Magnetic moments of TiCoSi (Pnma)

The starting structure is Materials Project mp-21306.

Method
VASP relaxed the atoms and the lattice in PBE, with PBE PAW potentials (Si, Ti_pv, Co), a 520 eV cutoff, Gaussian smearing of 0.1 eV and 4×7×4 k-points along the computed cell's own vectors. The spins are collinear and spin–orbit coupling is left out, so no moment has an orbital part. An atom's moment is the part within a sphere round it, so the atoms' moments needn't add up to the cell's.

Computing times, on virtual CPUs of a shared server
Method | k-points | Work | Runs | Total CPU time
PBE (VASP) | 4×7×4 | 1 cell of 12 atoms, relaxed | 6 | 3 h
A total includes any relaxation, mostly from another method's geometry, and further runs for band edges, spin states, other properties or references, whose cells and meshes can differ.

The PBE formation energy is against the pure elements, each relaxed by the same method, and has no fitted corrections. In a test on known compounds, such values lay typically 0.05 eV per atom from measured enthalpies, and over 0.18 in one case of ten. It doesn't show whether the crystal is stable against other compounds.

Results
Property | Method and value
Net spin moment of the 12-atom cell | PBE gives 0.00 μB
Formation energy | PBE gives −0.811 eV/atom
Volume | PBE gives 13.04 Å³ per atom

In PBE the state given has no atom with a moment of 0.1 μB or more, and no gap or one of under 0.1 eV. Its spins started with sizes of 2.5 μB on Co. The crystal was first relaxed from a start with parallel spins, and two other patterns of signs were then tried at that geometry. Both ended with much the same moments as the first. An order that wasn't tried may lie lower. The relaxation kept the symmetry of the atoms and their starting spins. Any distortions of under 0.02 Å were then averaged out.

Structure
The crystal is orthorhombic, Pnma (No. 62), with a = 6.121 Å, b = 3.710 Å, c = 6.890 Å. These and the sites are of the conventional cell, and the computed one has 12 atoms.

Element | Site | Position | Spin moment in PBE (μB)
Si | 4c | 0.2729, 1/4, 0.1133 | 0.00
Ti | 4c | 0.0149, 1/4, 0.8081 | 0.00
Co | 4c | 0.1453, 1/4, 0.4339 | 0.00